Relaxed structures: TaRuNiCu

In TaRuNiCu, one Cu atom in 8 was replaced by Fe or Pd. All runs used one cell of 32 atoms, in which the atoms and the lattice relaxed.

TaRuNiCu (Pmmm), relaxed in PBEsol:
{"group": "Pmmm", "cell": {"a": 3.503, "b": 3.769, "c": 3.945}, "sites": [["Cu", "1g", 0, 0.5, 0.5], ["Ni", "1d", 0.5, 0, 0.5], ["Ru", "1f", 0.5, 0.5, 0], ["Ta", "1a", 0, 0, 0]]}

Fe substituting for Cu in TaRuNiCu (Pmmm), 1 in 8, spin-polarized, relaxed in PBEsol:
{"group": "Fmmm", "cell": {"a": 7.78, "b": 14.237, "c": 15.004}, "sites": [["Cu", "4a", 0, 0, 0], ["Cu", "8c", 0, 0.25, 0.25], ["Cu", "8h", 0, 0.2494, 0], ["Cu", "8i", 0, 0, 0.248], ["Fe", "4b", 0, 0, 0.5], ["Ni", "16m", 0, 0.1249, 0.1247], ["Ni", "16m", 0, 0.1266, 0.3749], ["Ru", "16k", 0.25, 0.1243, 0.25], ["Ru", "16o", 0.2492, 0.1259, 0.5], ["Ta", "16j", 0.25, 0.25, 0.1258], ["Ta", "16n", 0.2424, 0, 0.3772]]}

Pd substituting for Cu in TaRuNiCu (Pmmm), 1 in 8, relaxed in PBEsol:
{"group": "Fmmm", "cell": {"a": 7.892, "b": 14.15, "c": 15.027}, "sites": [["Cu", "4a", 0, 0, 0], ["Cu", "8c", 0, 0.25, 0.25], ["Cu", "8h", 0, 0.2486, 0.5], ["Cu", "8i", 0, 0, 0.2502], ["Ni", "16m", 0, 0.1252, 0.1251], ["Ni", "16m", 0, 0.127, 0.3737], ["Pd", "4b", 0, 0, 0.5], ["Ru", "16k", 0.25, 0.1244, 0.25], ["Ru", "16o", 0.2463, 0.1275, 0], ["Ta", "16j", 0.25, 0.25, 0.1255], ["Ta", "16n", 0.2491, 0, 0.1247]]}
